Relaxed structures: Co4Pd3Ni3

A uniaxial stress strained Co4Pd3Ni3 along [11-20]. Positive strain is tensile. Indices refer to the conventional cell of the ordered crystal (P3m1). The atoms and the rest of the lattice relaxed, so that the only stress is the imposed one.

Co4Pd3Ni3 (P3m1), -2% uniaxial strain along [11-20], spin-polarized, relaxed in PBEsol:
{"group": "Cm", "cell": {"a": 4.503, "b": 2.53, "c": 20.669, "beta": 90.01}, "sites": [["Co", "2a", 0.0012, 0, 0.6572], ["Co", "2a", 0.0023, 0, 0.2613], ["Co", "2a", 0.3313, 0, 0.7487], ["Co", "2a", 0.3317, 0, 0.937], ["Ni", "2a", 0.0025, 0, 0.8437], ["Ni", "2a", 0.0026, 0, 0.4477], ["Ni", "2a", 0.3309, 0, 0.3534], ["Pd", "2a", 0.0036, 0, 0.0406], ["Pd", "2a", 0.3301, 0, 0.5529], ["Pd", "2a", 0.3305, 0, 0.1577]]}

Co4Pd3Ni3 (P3m1), -1% uniaxial strain along [11-20], spin-polarized, relaxed in PBEsol:
{"group": "Cm", "cell": {"a": 4.487, "b": 2.556, "c": 20.62, "beta": 90.0}, "sites": [["Co", "2a", 0.0006, 0, 0.6571], ["Co", "2a", 0.0012, 0, 0.2613], ["Co", "2a", 0.3323, 0, 0.7487], ["Co", "2a", 0.3325, 0, 0.937], ["Ni", "2a", 0.0012, 0, 0.8437], ["Ni", "2a", 0.0013, 0, 0.4477], ["Ni", "2a", 0.3321, 0, 0.3534], ["Pd", "2a", 0.0017, 0, 0.0406], ["Pd", "2a", 0.3317, 0, 0.5529], ["Pd", "2a", 0.332, 0, 0.1577]]}

Co4Pd3Ni3 (P3m1), +1% uniaxial strain along [11-20], spin-polarized, relaxed in PBEsol:
{"group": "Cm", "cell": {"a": 4.456, "b": 2.608, "c": 20.518, "beta": 90.0}, "sites": [["Co", "2a", 0.0006, 0, 0.6571], ["Co", "2a", 0.0012, 0, 0.2612], ["Co", "2a", 0.1656, 0.5, 0.7487], ["Co", "2a", 0.1658, 0.5, 0.9371], ["Ni", "2a", 0.0012, 0, 0.8438], ["Ni", "2a", 0.0014, 0, 0.4477], ["Ni", "2a", 0.1655, 0.5, 0.3534], ["Pd", "2a", 0.0017, 0, 0.0406], ["Pd", "2a", 0.165, 0.5, 0.5529], ["Pd", "2a", 0.1653, 0.5, 0.1577]]}

Co4Pd3Ni3 (P3m1), +2% uniaxial strain along [11-20], spin-polarized, relaxed in PBEsol:
{"group": "Cm", "cell": {"a": 4.439, "b": 2.633, "c": 20.465, "beta": 90.0}, "sites": [["Co", "2a", 0.0013, 0, 0.657], ["Co", "2a", 0.0024, 0, 0.2612], ["Co", "2a", 0.1643, 0.5, 0.7487], ["Co", "2a", 0.1649, 0.5, 0.9372], ["Ni", "2a", 0.0025, 0, 0.8438], ["Ni", "2a", 0.003, 0, 0.4476], ["Ni", "2a", 0.1642, 0.5, 0.3533], ["Pd", "2a", 0.0033, 0, 0.0406], ["Pd", "2a", 0.1634, 0.5, 0.5528], ["Pd", "2a", 0.164, 0.5, 0.1577]]}

Co4Pd3Ni3 (P3m1), +2% uniaxial strain along [11-20], other dimensions held, spin-polarized, relaxed in PBEsol:
{"group": "Cm", "cell": {"a": 4.472, "b": 2.633, "c": 20.57, "beta": 90.0}, "sites": [["Co", "2a", 0.0009, 0, 0.3429], ["Co", "2a", 0.0018, 0, 0.7388], ["Co", "2a", 0.165, 0.5, 0.2514], ["Co", "2a", 0.1653, 0.5, 0.0628], ["Ni", "2a", 0.0017, 0, 0.1562], ["Ni", "2a", 0.0022, 0, 0.5524], ["Ni", "2a", 0.165, 0.5, 0.6467], ["Pd", "2a", 0.0023, 0, 0.9595], ["Pd", "2a", 0.1643, 0.5, 0.4471], ["Pd", "2a", 0.1648, 0.5, 0.8422]]}
